Relaxed structures: NbCo2Sn

One point defect at a time was put into NbCo2Sn: Co vacancy (site 1 of 2); Sn vacancy (14-fold site). The perfect cell has 32 atoms. Its lattice was held, and the atoms relaxed.

NbCo2Sn (Pmma), spin-polarized, relaxed in PBEsol:
{"group": "Pmma", "cell": {"a": 8.707, "b": 5.826, "c": 4.441}, "sites": [["Co", "4g", 0, 0.2508, 0], ["Co", "4k", 0.25, 0.2483, 0.4161], ["Nb", "2c", 0, 0, 0.5], ["Nb", "2f", 0.25, 0.5, 0.9554], ["Sn", "2d", 0, 0.5, 0.5], ["Sn", "2e", 0.25, 0, 0.9362]]}

A neutral Co vacancy (site 1 of 2) in NbCo2Sn (Pmma), 32-atom cell, spin-polarized, relaxed in PBEsol (doubtful: the result may have an error that comes from the set-up or the analysis):
31
Lattice="0 5.8255 4.4413 0 -5.8255 4.4413 8.7067 0 0" pbc="T T T"
Sn 2.287 0.039 0.225
Co 6.542 -1.433 1.871
Co 6.585 1.453 1.929
Nb 0.03 -0.016 2.185
Nb 4.391 -0.01 2.228
Sn 0.035 2.907 2.238
Sn 4.331 -2.941 2.314
Co 2.158 -1.453 2.543
Co 2.236 1.444 2.487
Sn 6.567 0.009 4.208
Nb 6.52 -2.911 4.293
Nb 6.509 2.929 4.264
Co 0 -4.382 4.441
Co 0 -1.546 4.441
Co 4.353 -1.338 4.441
Co 0 1.469 4.441
Co 4.353 1.459 4.441
Co 4.353 4.218 4.441
Co 0 4.453 4.441
Nb 2.187 -2.911 4.589
Nb 2.198 2.929 4.618
Sn 2.139 0.009 4.674
Co 6.549 -1.453 6.339
Co 6.471 1.444 6.396
Sn 4.376 -2.941 6.568
Sn 8.672 2.907 6.645
Nb 4.315 -0.01 6.654
Nb 8.677 -0.016 6.697
Co 2.164 -1.433 7.011
Co 2.122 1.453 6.953
Sn 6.419 0.039 8.658

A neutral Sn vacancy (14-fold site) in NbCo2Sn (Pmma), 32-atom cell, spin-polarized, relaxed in PBEsol:
{"group": "Cmmm", "cell": {"a": 8.883, "b": 11.651, "c": 8.707}, "sites": [["Co", "8n", 0, 0.1194, 0.2592], ["Co", "8n", 0, 0.374, 0.2421], ["Co", "8p", 0.2489, 0.1287, 0], ["Co", "8q", 0.1916, 0.1087, 0.5], ["Nb", "4i", 0, 0.2488, 0], ["Nb", "4j", 0, 0.2549, 0.5], ["Nb", "8o", 0.2486, 0, 0.2577], ["Sn", "2a", 0, 0, 0], ["Sn", "2b", 0, 0.5, 0], ["Sn", "2c", 0, 0.5, 0.5], ["Sn", "8m", 0.25, 0.25, 0.2617]]}

A neutral Sn vacancy (14-fold site) in NbCo2Sn (Pmma), 32-atom cell, spin-polarized, relaxed in r2SCAN (doubtful):
{"group": "Cmmm", "cell": {"a": 8.716, "b": 12.304, "c": 8.721}, "sites": [["Co", "8n", 0, 0.1221, 0.256], ["Co", "8n", 0, 0.3749, 0.2488], ["Co", "8p", 0.2493, 0.3746, 0], ["Co", "8q", 0.2434, 0.122, 0.5], ["Nb", "4i", 0, 0.2485, 0], ["Nb", "4j", 0, 0.245, 0.5], ["Nb", "8o", 0.244, 0, 0.2569], ["Sn", "2a", 0, 0, 0], ["Sn", "2b", 0, 0.5, 0], ["Sn", "2c", 0, 0.5, 0.5], ["Sn", "8m", 0.25, 0.25, 0.2517]]}
